Relaxed structures: FeCu3Co4Mn4Ni4

Hydrostatic pressure was applied to FeCu3Co4Mn4Ni4. The atoms and the lattice relaxed at each pressure.

FeCu3Co4Mn4Ni4 (I4mm), at 2.5 GPa, spin-polarized, relaxed in PBE:
{"group": "I4mm", "cell": {"a": 5.741, "c": 11.068}, "sites": [["Co", "8c", 0.246, 0.246, 0.6274], ["Cu", "2a", 0, 0, 0.9987], ["Cu", "4b", 0, 0.5, 0.4997], ["Fe", "2a", 0, 0, 0.5056], ["Mn", "2a", 0, 0, 0.2435], ["Mn", "2a", 0, 0, 0.7537], ["Mn", "4b", 0, 0.5, 0.2473], ["Ni", "8c", 0.2435, 0.2435, 0.3738]]}

FeCu3Co4Mn4Ni4 (I4mm), at 5 GPa, spin-polarized, relaxed in PBE:
{"group": "I4mm", "cell": {"a": 5.718, "c": 11.011}, "sites": [["Co", "8c", 0.2461, 0.2461, 0.6274], ["Cu", "2a", 0, 0, 0.9986], ["Cu", "4b", 0, 0.5, 0.4996], ["Fe", "2a", 0, 0, 0.5053], ["Mn", "2a", 0, 0, 0.2435], ["Mn", "2a", 0, 0, 0.7537], ["Mn", "4b", 0, 0.5, 0.2473], ["Ni", "8c", 0.2438, 0.2438, 0.3738]]}

FeCu3Co4Mn4Ni4 (I4mm), at 10 GPa, spin-polarized, relaxed in PBE:
{"group": "I4mm", "cell": {"a": 5.677, "c": 10.907}, "sites": [["Co", "8c", 0.2462, 0.2462, 0.6275], ["Cu", "2a", 0, 0, 0.9987], ["Cu", "4b", 0, 0.5, 0.4994], ["Fe", "2a", 0, 0, 0.5049], ["Mn", "2a", 0, 0, 0.2435], ["Mn", "2a", 0, 0, 0.7537], ["Mn", "4b", 0, 0.5, 0.2474], ["Ni", "8c", 0.2442, 0.2442, 0.3738]]}
